Relaxed structures: ZrSn2S4Se2

Biaxial strain was applied to ZrSn2S4Se2 in the (001) plane. Positive strain is tensile. Indices refer to the conventional cell of the ordered crystal (C2/m). The atoms and the rest of the lattice relaxed, so that the only stress is the imposed one.

ZrSn2S4Se2 (C2/m), relaxed in optB88-vdW (SIESTA):
{"group": "C2/m", "cell": {"a": 19.61, "b": 3.786, "c": 6.012, "beta": 91.88}, "sites": [["S", "4i", 0.109, 0.5, 0.7593], ["S", "4i", 0.2256, 0.5, 0.2513], ["Se", "4i", 0.055, 0, 0.2757], ["Sn", "4i", 0.167, 0, 0.0054], ["Zr", "2b", 0, 0.5, 0]]}

ZrSn2S4Se2 (C2/m), -1.5% biaxial strain in the (001) plane, relaxed in HSE06+D3 (VASP):
{"group": "C2/m", "cell": {"a": 18.948, "b": 3.64, "c": 6.248, "beta": 91.37}, "sites": [["S", "4i", 0.1115, 0.5, 0.7708], ["S", "4i", 0.2249, 0.5, 0.2341], ["Se", "4i", 0.0562, 0, 0.2655], ["Sn", "4i", 0.1674, 0, 0.0043], ["Zr", "2b", 0, 0.5, 0]]}

ZrSn2S4Se2 (C2/m), -1.5% biaxial strain in the (001) plane, relaxed in rev-vdW-DF2 (VASP):
{"group": "C2/m", "cell": {"a": 19.067, "b": 3.669, "c": 6.062, "beta": 91.65}, "sites": [["S", "4i", 0.1103, 0.5, 0.7593], ["S", "4i", 0.2253, 0.5, 0.2477], ["Se", "4i", 0.0554, 0, 0.2783], ["Sn", "4i", 0.167, 0, 0.0049], ["Zr", "2b", 0, 0.5, 0]]}

ZrSn2S4Se2 (C2/m), -1.5% biaxial strain in the (001) plane, relaxed in r2SCAN+D3(BJ) (VASP):
{"group": "C2/m", "cell": {"a": 18.998, "b": 3.652, "c": 6.116, "beta": 91.37}, "sites": [["S", "4i", 0.1115, 0.5, 0.7648], ["S", "4i", 0.225, 0.5, 0.2414], ["Se", "4i", 0.0563, 0, 0.2718], ["Sn", "4i", 0.1674, 0, 0.0046], ["Zr", "2b", 0, 0.5, 0]]}

ZrSn2S4Se2 (C2/m), -1.5% biaxial strain in the (001) plane, relaxed in optB88-vdW (SIESTA):
{"group": "C2/m", "cell": {"a": 19.317, "b": 3.729, "c": 6.086, "beta": 91.93}, "sites": [["S", "4i", 0.109, 0.5, 0.7585], ["S", "4i", 0.2258, 0.5, 0.2511], ["Se", "4i", 0.0551, 0, 0.2767], ["Sn", "4i", 0.1668, 0, 0.0057], ["Zr", "2b", 0, 0.5, 0]]}

ZrSn2S4Se2 (C2/m), +1.5% biaxial strain in the (001) plane, relaxed in HSE06+D3 (VASP):
{"group": "C2/m", "cell": {"a": 19.525, "b": 3.751, "c": 6.134, "beta": 91.32}, "sites": [["S", "4i", 0.1116, 0.5, 0.7744], ["S", "4i", 0.2248, 0.5, 0.2324], ["Se", "4i", 0.0566, 0, 0.2617], ["Sn", "4i", 0.1679, 0, 0.0038], ["Zr", "2b", 0, 0.5, 0]]}

ZrSn2S4Se2 (C2/m), +1.5% biaxial strain in the (001) plane, relaxed in rev-vdW-DF2 (VASP):
{"group": "C2/m", "cell": {"a": 19.647, "b": 3.781, "c": 5.925, "beta": 91.68}, "sites": [["S", "4i", 0.1103, 0.5, 0.7624], ["S", "4i", 0.2254, 0.5, 0.2479], ["Se", "4i", 0.0557, 0, 0.276], ["Sn", "4i", 0.1675, 0, 0.0054], ["Zr", "2b", 0, 0.5, 0]]}

ZrSn2S4Se2 (C2/m), +1.5% biaxial strain in the (001) plane, relaxed in r2SCAN+D3(BJ) (VASP):
{"group": "C2/m", "cell": {"a": 19.576, "b": 3.764, "c": 5.993, "beta": 91.35}, "sites": [["S", "4i", 0.1115, 0.5, 0.7681], ["S", "4i", 0.225, 0.5, 0.2406], ["Se", "4i", 0.0566, 0, 0.2685], ["Sn", "4i", 0.1679, 0, 0.0044], ["Zr", "2b", 0, 0.5, 0]]}

ZrSn2S4Se2 (C2/m), +1.5% biaxial strain in the (001) plane, relaxed in optB88-vdW (SIESTA):
{"group": "C2/m", "cell": {"a": 19.905, "b": 3.843, "c": 5.913, "beta": 91.84}, "sites": [["S", "4i", 0.1088, 0.5, 0.7596], ["S", "4i", 0.2256, 0.5, 0.2529], ["Se", "4i", 0.0549, 0, 0.2757], ["Sn", "4i", 0.1672, 0, 0.0055], ["Zr", "2b", 0, 0.5, 0]]}

ZrSn2S4Se2 (C2/m), +3% biaxial strain in the (001) plane, relaxed in HSE06+D3 (VASP):
{"group": "C2/m", "cell": {"a": 19.813, "b": 3.806, "c": 6.067, "beta": 91.34}, "sites": [["S", "4i", 0.1116, 0.5, 0.7761], ["S", "4i", 0.2249, 0.5, 0.2319], ["Se", "4i", 0.0568, 0, 0.2599], ["Sn", "4i", 0.1682, 0, 0.0036], ["Zr", "2b", 0, 0.5, 0]]}

ZrSn2S4Se2 (C2/m), +3% biaxial strain in the (001) plane, relaxed in rev-vdW-DF2 (VASP):
{"group": "C2/m", "cell": {"a": 19.936, "b": 3.837, "c": 5.811, "beta": 91.63}, "sites": [["S", "4i", 0.11, 0.5, 0.7622], ["S", "4i", 0.2253, 0.5, 0.2498], ["Se", "4i", 0.0558, 0, 0.2757], ["Sn", "4i", 0.168, 0, 0.0046], ["Zr", "2b", 0, 0.5, 0]]}

ZrSn2S4Se2 (C2/m), +3% biaxial strain in the (001) plane, relaxed in r2SCAN+D3(BJ) (VASP):
{"group": "C2/m", "cell": {"a": 19.864, "b": 3.819, "c": 5.925, "beta": 91.34}, "sites": [["S", "4i", 0.1116, 0.5, 0.7696], ["S", "4i", 0.225, 0.5, 0.2404], ["Se", "4i", 0.0568, 0, 0.2668], ["Sn", "4i", 0.1682, 0, 0.0042], ["Zr", "2b", 0, 0.5, 0]]}

ZrSn2S4Se2 (C2/m), +3% biaxial strain in the (001) plane, relaxed in optB88-vdW (SIESTA):
{"group": "C2/m", "cell": {"a": 20.198, "b": 3.9, "c": 5.812, "beta": 91.7}, "sites": [["S", "4i", 0.1086, 0.5, 0.7596], ["S", "4i", 0.2254, 0.5, 0.2545], ["Se", "4i", 0.0548, 0, 0.275], ["Sn", "4i", 0.1676, 0, 0.0049], ["Zr", "2b", 0, 0.5, 0]]}

ZrSn2S4Se2 (C2/m), +3% biaxial strain in the (001) plane, other dimensions held, relaxed in HSE06+D3 (VASP):
{"group": "C2/m", "cell": {"a": 19.814, "b": 3.806, "c": 6.194, "beta": 91.4}, "sites": [["S", "4i", 0.1115, 0.5, 0.7802], ["S", "4i", 0.2249, 0.5, 0.2273], ["Se", "4i", 0.0569, 0, 0.255], ["Sn", "4i", 0.1681, 0, 0.0033], ["Zr", "2b", 0, 0.5, 0]]}

ZrSn2S4Se2 (C2/m), +3% biaxial strain in the (001) plane, other dimensions held, relaxed in rev-vdW-DF2 (VASP):
{"group": "C2/m", "cell": {"a": 19.938, "b": 3.837, "c": 5.997, "beta": 91.72}, "sites": [["S", "4i", 0.1101, 0.5, 0.7688], ["S", "4i", 0.2254, 0.5, 0.2422], ["Se", "4i", 0.0557, 0, 0.269], ["Sn", "4i", 0.1677, 0, 0.0052], ["Zr", "2b", 0, 0.5, 0]]}

ZrSn2S4Se2 (C2/m), +3% biaxial strain in the (001) plane, other dimensions held, relaxed in r2SCAN+D3(BJ) (VASP):
{"group": "C2/m", "cell": {"a": 19.865, "b": 3.819, "c": 6.057, "beta": 91.44}, "sites": [["S", "4i", 0.1114, 0.5, 0.7739], ["S", "4i", 0.2251, 0.5, 0.2354], ["Se", "4i", 0.0568, 0, 0.2619], ["Sn", "4i", 0.1681, 0, 0.004], ["Zr", "2b", 0, 0.5, 0]]}

ZrSn2S4Se2 (C2/m), +3% biaxial strain in the (001) plane, other dimensions held, relaxed in optB88-vdW (SIESTA):
{"group": "C2/m", "cell": {"a": 20.2, "b": 3.9, "c": 6.012, "beta": 91.93}, "sites": [["S", "4i", 0.1083, 0.5, 0.7666], ["S", "4i", 0.2257, 0.5, 0.2463], ["Se", "4i", 0.0549, 0, 0.2683], ["Sn", "4i", 0.1673, 0, 0.0055], ["Zr", "2b", 0, 0.5, 0]]}
